Relaxed structures: VPt

In VPt, every Pt atom was replaced by Pd or Au. Each began in the structure of VPt, and the atoms and the lattice relaxed within its symmetry.

VPt (P4/mmm), relaxed in vdW-DF3-opt1 (Quantum ESPRESSO):
{"group": "P4/mmm", "cell": {"a": 2.678, "c": 3.871}, "sites": [["Pt", "1d", 0.5, 0.5, 0.5], ["V", "1a", 0, 0, 0]]}

VPd (P4/mmm), relaxed in r2SCAN (our DFT code):
{"group": "P4/mmm", "cell": {"a": 2.665, "c": 3.907}, "sites": [["Pd", "1d", 0.5, 0.5, 0.5], ["V", "1a", 0, 0, 0]]}

VPd (P4/mmm), relaxed in optB86b-vdW (VASP):
{"group": "P4/mmm", "cell": {"a": 2.665, "c": 3.898}, "sites": [["Pd", "1d", 0.5, 0.5, 0.5], ["V", "1a", 0, 0, 0]]}

VPd (P4/mmm), relaxed in vdW-DF3-opt1 (Quantum ESPRESSO):
{"group": "P4/mmm", "cell": {"a": 2.66, "c": 3.884}, "sites": [["Pd", "1d", 0.5, 0.5, 0.5], ["V", "1a", 0, 0, 0]]}

VPd (P4/mmm), relaxed in r2SCAN+SOC (our DFT code):
{"group": "P4/mmm", "cell": {"a": 2.664, "c": 3.907}, "sites": [["Pd", "1d", 0.5, 0.5, 0.5], ["V", "1a", 0, 0, 0]]}

VAu (P4/mmm), relaxed in r2SCAN (our DFT code):
{"group": "P4/mmm", "cell": {"a": 2.712, "c": 4.126}, "sites": [["Au", "1d", 0.5, 0.5, 0.5], ["V", "1a", 0, 0, 0]]}

VAu (P4/mmm), relaxed in optB86b-vdW (VASP):
{"group": "P4/mmm", "cell": {"a": 2.718, "c": 4.106}, "sites": [["Au", "1d", 0.5, 0.5, 0.5], ["V", "1a", 0, 0, 0]]}

VAu (P4/mmm), relaxed in r2SCAN+SOC (our DFT code):
{"group": "P4/mmm", "cell": {"a": 2.701, "c": 4.132}, "sites": [["Au", "1d", 0.5, 0.5, 0.5], ["V", "1a", 0, 0, 0]]}

VAu (P4/mmm), held on the lattice of VPt, relaxed in r2SCAN (our DFT code):
{"group": "P4/mmm", "cell": {"a": 2.684, "c": 3.886}, "sites": [["Au", "1d", 0.5, 0.5, 0.5], ["V", "1a", 0, 0, 0]]}

VAu (P4/mmm), held on the lattice of VPt, relaxed in PBEsol (our DFT code):
{"group": "P4/mmm", "cell": {"a": 2.67, "c": 3.864}, "sites": [["Au", "1d", 0.5, 0.5, 0.5], ["V", "1a", 0, 0, 0]]}

VAu (P4/mmm), held on the lattice of VPt, relaxed in optB86b-vdW (VASP):
{"group": "P4/mmm", "cell": {"a": 2.688, "c": 3.883}, "sites": [["Au", "1d", 0.5, 0.5, 0.5], ["V", "1a", 0, 0, 0]]}

VAu (P4/mmm), held on the lattice of VPt, relaxed in r2SCAN+SOC (our DFT code):
{"group": "P4/mmm", "cell": {"a": 2.681, "c": 3.886}, "sites": [["Au", "1d", 0.5, 0.5, 0.5], ["V", "1a", 0, 0, 0]]}
